ScCu2Ag2Sn (P-4m2)

ScCu2Ag2Sn was derived from ScCu4Sn (F-43m) by making a 2 + 2 superlattice of Cu and Ag (001) planes.

Method
We optimised the atoms and lattice with plane-wave r2SCAN in VASP, keeping the symmetry. For comparison we relaxed it with PBEsol (VASP) and the machine-learned potential PET-OMat-S.

Computing times, on virtual CPUs of a shared Intel Xeon server
Method | k-points | One run
r2SCAN (VASP) | 6×6×5 | 3.1 min on 8 CPUs
PBEsol (VASP) | 6×6×5 | 3.7 min on 2 CPUs
rMS-RPBEl (VASP) | 6×6×5 | 7.7 min on 4 CPUs
PET-OMat-S | n/a | under 1 s on 1 CPU
One run is the wall time to compute the 12-atom cell from scratch, at fixed geometry with those k-points, plus any analysis of its bands, orbitals and charges, which differs between methods.

The density of states is a broadened average over interpolated bands, and can be 20% or more from the value at the Fermi level itself.

Structure
The crystal is tetragonal (P-4m2). Its primitive cell in JSON:
{"lattice_angstrom": [[5.125, 0.0, 0.0], [0.0, 5.125, 0.0], [0.0, 0.0, 7.8947]], "species": ["Sc", "Sc", "Ag", "Ag", "Ag", "Ag", "Cu", "Cu", "Cu", "Cu", "Sn", "Sn"], "fractional": [[0.0, 0.0, 0.0], [0.5, 0.5, 0.5], [0.0, 0.7504, 0.3599], [0.2496, 0.0, 0.6401], [0.0, 0.2496, 0.3599], [0.7504, 0.0, 0.6401], [0.5, 0.2524, 0.8867], [0.7476, 0.5, 0.1133], [0.5, 0.7476, 0.8867], [0.2524, 0.5, 0.1133], [0.5, 0.0, 0.207], [0.0, 0.5, 0.793]]}

Properties
Property | r2SCAN | PBEsol | PET-OMat-S
Formation energy (eV/atom) | −0.104 | −0.149 | −0.122
Volume per atom (Å³) | 17.28 | 16.79 | 17.60
Bulk modulus (GPa) | n/a | n/a | 89
Density of states within 0.4 eV of E_F (states/eV per atom) | 0.41 | 0.49 | n/a

It has no band gap in r2SCAN.

Stability
At 0 K, PET-OMat-S finds a vibration that is very soft or unstable.